Relaxed structures: TaNb4N5

The amount of F in TaNb4N5 was varied, by putting it in place of one N atom (site 3 of 5) in cells of 20 and 10 atoms. In each cell the atoms and the lattice relaxed.

F substituting for N (site 3 of 5) in TaNb4N5 (Amm2), 10% F, relaxed in PBEsol (VASP):
20
Lattice="0.0123 2.8741 2.9251 0.0123 -2.8741 2.9251 12.9326 0 -1.4089" pbc="T T T"
N 1.689 0 -0.012
N 12.09 0 0.054
F 7.244 0 0.211
Ta 5.906 -1.443 1.433
N 4.255 0 1.437
Ta 5.906 1.443 1.433
Nb 0.849 -1.437 1.456
Nb 11.25 -1.438 1.521
N 9.553 0 1.522
Nb 0.849 1.437 1.456
Nb 11.25 1.438 1.521
Nb 3.392 -1.434 2.907
N 1.701 0 2.915
N 6.827 0 2.926
Nb 3.392 1.434 2.907
Nb 8.735 -1.382 2.993
N 12.099 0 2.98
Nb 8.735 1.382 2.993
N 4.28 0 4.373
N 9.556 0 4.463

F substituting for N (site 3 of 5) in TaNb4N5 (Amm2), 10% F, relaxed in PBE (CP2K):
20
Lattice="0.0124 2.9114 2.9612 0.0124 -2.9114 2.9612 13.0934 0 -1.4261" pbc="T T T"
N 1.714 0 -0.012
N 12.241 0 0.056
F 7.318 0 0.201
Nb 0.863 -1.455 1.474
Ta 5.97 -1.465 1.453
Nb 11.39 -1.457 1.54
N 4.333 0 1.452
N 9.669 0 1.541
Nb 0.863 1.455 1.474
Ta 5.97 1.465 1.453
Nb 11.39 1.457 1.54
Nb 3.439 -1.452 2.943
Nb 3.439 1.452 2.943
Nb 8.843 -1.398 3.03
N 1.726 0 2.952
N 6.882 0 2.966
N 12.251 0 3.017
Nb 8.843 1.398 3.03
N 4.355 0 4.43
N 9.672 0 4.52

F substituting for N (site 3 of 5) in TaNb4N5 (Amm2), 20% F, relaxed in PBEsol (VASP):
10
Lattice="0 -2.8396 0 0 0 2.9013 -15.4346 0 -1.4507" pbc="T T T"
Nb -14.607 -1.42 0
Ta -9.52 -1.42 0
Nb -1.729 -1.42 0
N -11.173 0 0
N -3.413 0 0
Nb -12.055 -1.42 1.451
Nb -4.266 -1.42 1.451
N -13.747 0 1.451
F -5.796 0 1.451
N -0.867 0 1.451

F substituting for N (site 3 of 5) in TaNb4N5 (Amm2), 20% F, relaxed in PBE (CP2K):
10
Lattice="0 -2.8772 0 0 0 2.9412 -15.7163 0 -1.4706" pbc="T T T"
Nb -14.879 -1.439 0
Ta -9.739 -1.439 0
Nb -1.751 -1.439 0
N -11.382 0 0
N -3.457 0 0
Nb -12.295 -1.439 1.471
Nb -4.319 -1.439 1.471
N -14.009 0 1.471
F -5.871 0 1.471
N -0.879 0 1.471
